Crystal record: InGa3Al3Sb7 (Cm)

This crystal was modelled from InGa3Al3P7 (Cm; itself made from GaP by substitution) by replacing P by Sb.

PBEsol: plane-wave DFT (VASP), gave the structure
HSE06@PBE: hybrid DFT (GPAW), at the PBEsol geometry
PET-OMAD-S: machine-learned potential, relaxed for itself

Computing times, on virtual CPUs of a shared server
Method | k-points | One run
PBEsol (VASP) | 7×7×2 | not given
rSCAN (VASP) | 7×7×2 | not given
HSE06@PBE (GPAW) | 4×4×1 | 9.6 min on 8 CPUs
PET-OMAD-S | n/a | under 1 s on 1 CPU
One run is the wall time to compute the 14-atom cell from scratch, at fixed geometry with those k-points, plus any analysis of its bands, orbitals and charges, which differs between methods.

The HSE06@PBE k-mesh misses a band edge, which was reached by a step of 0.34 eV along the PBEsol bands.

The crystal is monoclinic (Cm). Its primitive cell in fractional coordinates:
a, b, c = 7.582, 7.582, 13.146 Å; α, β, γ = 95.52°, 95.52°, 33.59°
Al 0.8552 0.8552 0.4306
Al 0.4283 0.4283 0.7128
Al 0.7153 0.7153 0.8591
Sb 0.3835 0.3835 0.3218
Sb 0.6802 0.6802 0.475
Sb 0.9649 0.9649 0.6069
Sb 0.2509 0.2509 0.753
Sb 0.5356 0.5356 0.8903
Sb 0.8247 0.8247 0.0358
Sb 0.1099 0.1099 0.1671
Ga 0 0 0.9945
Ga 0.2875 0.2875 0.1393
Ga 0.1431 0.1431 0.5776
In 0.571 0.571 0.2861

Property | Method and value
Band gap (eV) | PBEsol gives 0.46, HSE06@PBE gives 1.14
Formation energy (eV/atom) | PBEsol gives −0.104, PET-OMAD-S gives −0.109
Volume per atom (Å³) | PBEsol gives 29.71, PET-OMAD-S gives 29.59
Bulk modulus (GPa) | PET-OMAD-S gives 48
Harmonic-mean electron mass (m_e) | PBEsol gives 0.034
Harmonic-mean hole mass (m_e) | PBEsol gives 0.08

In PBEsol the gap is direct; the valence edge is mainly Sb p; the conduction edge is mainly Sb s and Ga s. Local-orbital optB88-vdW in the program CP2K has no result, as it failed a test of convergence.

At 0 K, PET-OMAD-S finds no imaginary vibration in a supercell of 56 atoms.